Relaxed structures: CrMnPd6

In CrMnPd6, one Mn atom in 4 was replaced by Mo or Re. All runs used one cell of 32 atoms, in which the atoms and the lattice relaxed.

Mo substituting for Mn in CrMnPd6 (P4/mmm), 1 in 4, spin-polarized, relaxed in r2SCAN:
{"group": "I4/mmm", "cell": {"a": 7.789, "c": 15.608}, "sites": [["Cr", "4d", 0, 0.5, 0.25], ["Cr", "4e", 0, 0, 0.2517], ["Mn", "2b", 0, 0, 0.5], ["Mn", "4c", 0, 0.5, 0], ["Mo", "2a", 0, 0, 0], ["Pd", "8f", 0.25, 0.25, 0.25], ["Pd", "8h", 0.2466, 0.2466, 0], ["Pd", "16n", 0, 0.247, 0.1244], ["Pd", "16n", 0, 0.2504, 0.3751]]}

Mo substituting for Mn in CrMnPd6 (P4/mmm), 1 in 4, spin-polarized, relaxed in PBEsol:
{"group": "I4/mmm", "cell": {"a": 7.701, "c": 15.368}, "sites": [["Cr", "4d", 0, 0.5, 0.25], ["Cr", "4e", 0, 0, 0.2516], ["Mn", "2b", 0, 0, 0.5], ["Mn", "4c", 0, 0.5, 0], ["Mo", "2a", 0, 0, 0], ["Pd", "8f", 0.25, 0.25, 0.25], ["Pd", "8h", 0.2474, 0.2474, 0], ["Pd", "16n", 0, 0.2477, 0.1254], ["Pd", "16n", 0, 0.2503, 0.3742]]}

Mo substituting for Mn in CrMnPd6 (P4/mmm), 1 in 4, spin-polarized, relaxed in r2SCAN+rVV10:
{"group": "I4/mmm", "cell": {"a": 7.754, "c": 15.533}, "sites": [["Cr", "4d", 0, 0.5, 0.25], ["Cr", "4e", 0, 0, 0.2516], ["Mn", "2b", 0, 0, 0.5], ["Mn", "4c", 0, 0.5, 0], ["Mo", "2a", 0, 0, 0], ["Pd", "8f", 0.25, 0.25, 0.25], ["Pd", "8h", 0.2469, 0.2469, 0], ["Pd", "16n", 0, 0.2473, 0.1246], ["Pd", "16n", 0, 0.2504, 0.375]]}

Re substituting for Mn in CrMnPd6 (P4/mmm), 1 in 4, spin-polarized, relaxed in r2SCAN:
{"group": "I4/mmm", "cell": {"a": 7.79, "c": 15.583}, "sites": [["Cr", "4d", 0, 0.5, 0.25], ["Cr", "4e", 0, 0, 0.2522], ["Mn", "2b", 0, 0, 0.5], ["Mn", "4c", 0, 0.5, 0], ["Pd", "8f", 0.25, 0.25, 0.25], ["Pd", "8h", 0.2453, 0.2453, 0], ["Pd", "16n", 0, 0.2462, 0.1241], ["Pd", "16n", 0, 0.2506, 0.3754], ["Re", "2a", 0, 0, 0]]}

Re substituting for Mn in CrMnPd6 (P4/mmm), 1 in 4, spin-polarized, relaxed in PBEsol:
{"group": "I4/mmm", "cell": {"a": 7.7, "c": 15.361}, "sites": [["Cr", "4d", 0, 0.5, 0.25], ["Cr", "4e", 0, 0, 0.2523], ["Mn", "2b", 0, 0, 0.5], ["Mn", "4c", 0, 0.5, 0], ["Pd", "8f", 0.25, 0.25, 0.25], ["Pd", "8h", 0.2463, 0.2463, 0], ["Pd", "16n", 0, 0.2471, 0.1251], ["Pd", "16n", 0, 0.2504, 0.3745], ["Re", "2a", 0, 0, 0]]}

Re substituting for Mn in CrMnPd6 (P4/mmm), 1 in 4, spin-polarized, relaxed in r2SCAN+rVV10:
{"group": "I4/mmm", "cell": {"a": 7.756, "c": 15.501}, "sites": [["Cr", "4d", 0, 0.5, 0.25], ["Cr", "4e", 0, 0, 0.2522], ["Mn", "2b", 0, 0, 0.5], ["Mn", "4c", 0, 0.5, 0], ["Pd", "8f", 0.25, 0.25, 0.25], ["Pd", "8h", 0.2456, 0.2456, 0], ["Pd", "16n", 0, 0.2464, 0.1243], ["Pd", "16n", 0, 0.2505, 0.3753], ["Re", "2a", 0, 0, 0]]}
